Relaxed structures: ScHfPt4In2

One point defect at a time was put into ScHfPt4In2: Sc vacancy; Hf vacancy; In-on-Pt antisite (next to 1 Hf, 3 In, 4 Pt and 3 Sc). The perfect cell has 32 atoms. Its lattice was held, and the atoms relaxed.

A neutral Sc vacancy in ScHfPt4In2 (P-6m2), 32-atom cell, relaxed in r2SCAN:
{"group": "P-6m2", "cell": {"a": 8.936, "c": 8.6}, "sites": [["Hf", "1b", 0, 0, 0.5], ["Hf", "3k", 0.0033, 0.5017, 0.5], ["In", "2i", "2/3", "1/3", 0.2546], ["In", "6n", 0.1701, 0.3401, 0.2257], ["Pt", "2g", 0, 0, 0.1614], ["Pt", "2h", "1/3", "2/3", 0.3448], ["Pt", "6n", 0.3274, 0.1637, 0.344], ["Pt", "6n", 0.5049, 0.0099, 0.1615], ["Sc", "3j", 0.3378, 0.1689, 0]]}

A neutral Sc vacancy in ScHfPt4In2 (P-6m2), 32-atom cell, relaxed in PBEsol:
{"group": "P-6m2", "cell": {"a": 8.91, "c": 8.505}, "sites": [["Hf", "1b", 0, 0, 0.5], ["Hf", "3k", 0.0042, 0.5021, 0.5], ["In", "2i", "2/3", "1/3", 0.2582], ["In", "6n", 0.17, 0.34, 0.2236], ["Pt", "2g", 0, 0, 0.1619], ["Pt", "2h", "1/3", "2/3", 0.3435], ["Pt", "6n", 0.327, 0.1635, 0.343], ["Pt", "6n", 0.505, 0.0101, 0.162], ["Sc", "3j", 0.3391, 0.1696, 0]]}

A neutral Hf vacancy in ScHfPt4In2 (P-6m2), 32-atom cell, relaxed in r2SCAN:
{"group": "P-6m2", "cell": {"a": 8.936, "c": 8.6}, "sites": [["Hf", "3k", 0.5022, 0.0044, 0.5], ["In", "2i", "2/3", "1/3", 0.2249], ["In", "6n", 0.1624, 0.3249, 0.2637], ["Pt", "2g", 0, 0, 0.1575], ["Pt", "2h", "1/3", "2/3", 0.3428], ["Pt", "6n", 0.0071, 0.5035, 0.1588], ["Pt", "6n", 0.3501, 0.1751, 0.3432], ["Sc", "1c", "1/3", "2/3", 0], ["Sc", "3j", 0.3279, 0.164, 0]]}

A neutral Hf vacancy in ScHfPt4In2 (P-6m2), 32-atom cell, relaxed in PBEsol:
{"group": "P-6m2", "cell": {"a": 8.91, "c": 8.505}, "sites": [["Hf", "3k", 0.5028, 0.0056, 0.5], ["In", "2i", "2/3", "1/3", 0.2197], ["In", "6n", 0.1625, 0.325, 0.2655], ["Pt", "2g", 0, 0, 0.1588], ["Pt", "2h", "1/3", "2/3", 0.3419], ["Pt", "6n", 0.0075, 0.5037, 0.1595], ["Pt", "6n", 0.3503, 0.1752, 0.3421], ["Sc", "1c", "1/3", "2/3", 0], ["Sc", "3j", 0.3262, 0.1631, 0]]}

A neutral In-on-Pt antisite (next to 1 Hf, 3 In, 4 Pt and 3 Sc) in ScHfPt4In2 (P-6m2), 32-atom cell, relaxed in r2SCAN:
{"group": "P3m1", "cell": {"a": 8.936, "c": 8.6}, "sites": [["Hf", "1b", "1/3", "2/3", 0.4895], ["Hf", "3d", 0.3372, 0.1686, 0.4989], ["In", "1a", 0, 0, 0.2653], ["In", "1a", 0, 0, 0.7408], ["In", "1b", "1/3", "2/3", 0.8499], ["In", "3d", 0.002, 0.501, 0.2371], ["In", "3d", 0.5052, 0.0105, 0.7467], ["Pt", "1b", "1/3", "2/3", 0.1551], ["Pt", "1c", "2/3", "1/3", 0.3355], ["Pt", "1c", "2/3", "1/3", 0.6478], ["Pt", "3d", 0.1684, 0.3368, 0.3472], ["Pt", "3d", 0.1707, 0.3414, 0.6643], ["Pt", "3d", 0.3305, 0.1652, 0.1651], ["Pt", "3d", 0.3315, 0.1658, 0.8397], ["Sc", "1c", "2/3", "1/3", 0.9978], ["Sc", "3d", 0.1519, 0.3039, 0.0072]]}

A neutral In-on-Pt antisite (next to 1 Hf, 3 In, 4 Pt and 3 Sc) in ScHfPt4In2 (P-6m2), 32-atom cell, relaxed in PBEsol:
{"group": "P3m1", "cell": {"a": 8.91, "c": 8.505}, "sites": [["Hf", "1b", "1/3", "2/3", 0.491], ["Hf", "3d", 0.3372, 0.1686, 0.4991], ["In", "1a", 0, 0, 0.2665], ["In", "1a", 0, 0, 0.74], ["In", "1b", "1/3", "2/3", 0.8513], ["In", "3d", 0.0014, 0.5007, 0.2361], ["In", "3d", 0.5047, 0.0094, 0.7468], ["Pt", "1b", "1/3", "2/3", 0.1585], ["Pt", "1c", "2/3", "1/3", 0.3352], ["Pt", "1c", "2/3", "1/3", 0.6494], ["Pt", "3d", 0.1685, 0.337, 0.3459], ["Pt", "3d", 0.1702, 0.3403, 0.6645], ["Pt", "3d", 0.3304, 0.1652, 0.1652], ["Pt", "3d", 0.3317, 0.1658, 0.8393], ["Sc", "1c", "2/3", "1/3", 0.9972], ["Sc", "3d", 0.152, 0.3039, 0.0068]]}
